Crystal record: Cu2CrS4 (P-42m)

The starting structure is a calculated one, made by putting other elements into a structure from the Materials Project or the Crystallography Open Database and relaxing it with the learned potential PET-OMat.

The geometry is from r2SCAN+rVV10 (our DFT code, 500 eV cutoff) under symmetry constraints. Single-point runs followed with the hybrid HSE06 (our DFT code) and rev-vdW-DF2 (VASP). Values from rVV10 (our DFT code) follow a separate relaxation.

Computing times, on virtual CPUs of a shared AMD EPYC server
Method | k-points | One run
r2SCAN+rVV10 (our DFT code) | 7×7×8 | 65 s on 1 CPU
r2SCAN+rVV10 (VASP) | 7×7×8 | not given
rVV10 (our DFT code) | 7×7×8 | 42 s on 1 CPU
rev-vdW-DF2 (VASP) | 7×7×8 | not given
mTASK (VASP) | 7×7×8 | not given
r2SCAN+rVV10 (our DFT code, second run) | 7×7×8 | 43 s on 1 CPU
HSE06 (our DFT code) | 7×7×8 | 68 s on 6 CPUs
PBEsol+DMFT (w2dynamics) | 8×8×8 | not given
One run is the wall time to compute the 7-atom cell from scratch, at fixed geometry with those k-points, plus any analysis of its bands, orbitals and charges, which differs between methods. DMFT's k-points and times are for primitive cells, which can have fewer atoms, and one run covers its bands and all the iterations of its loop.

The properties listed below are for a state with no moment on Cr. The formation energy's elemental references include the S8 molecule.

The crystal is tetragonal (P-42m). Its primitive cell in POSCAR format:
Cu2CrS4
1.0
5.2073 0 0
0 5.2073 0
0 0 5.1234
S Cr Cu
4 1 2
Direct
0.2301 0.2301 0.2503
0.2301 0.7699 0.7497
0.7699 0.7699 0.2503
0.7699 0.2301 0.7497
0 0 0
0.5 0 0
0 0.5 0

Property | Method and value
Band gap (eV) | r2SCAN+rVV10 gives 0.38, HSE06 gives 1.13, rVV10 gives 0.24, rev-vdW-DF2 gives 0.24
Formation energy (eV/atom) | r2SCAN+rVV10 gives −0.493, rVV10 gives −0.484
Volume per atom (Å³) | r2SCAN+rVV10 gives 19.85, rVV10 gives 20.47
Bulk modulus (GPa) | rVV10 gives 32
Harmonic-mean electron mass (m_e) | r2SCAN+rVV10 gives 2.171, HSE06 gives 2.020
Shear modulus (GPa) | rVV10 gives 16
Highest TO phonon at Γ (cm⁻¹) | rVV10 gives 452

In r2SCAN+rVV10 the gap is indirect; the valence edge is mainly S p and Cu d; the conduction edge is mainly Cr d. Dynamical mean-field theory (PBEsol+DMFT in w2dynamics; U = 4.5 eV and J = 0.7 eV on Cr d; U = 9.4 eV and J = 0.98 eV on Cu d; a static U of 3 eV on S p) describes the paramagnet at 600 K. Such results depend on U and J, and some true Mott insulators stay metals. The paramagnet is a semimetal, or has a gap too narrow to survive at this temperature. It has no large unscreened d moment.

At 0 K, rVV10 finds no imaginary vibration at the zone centre.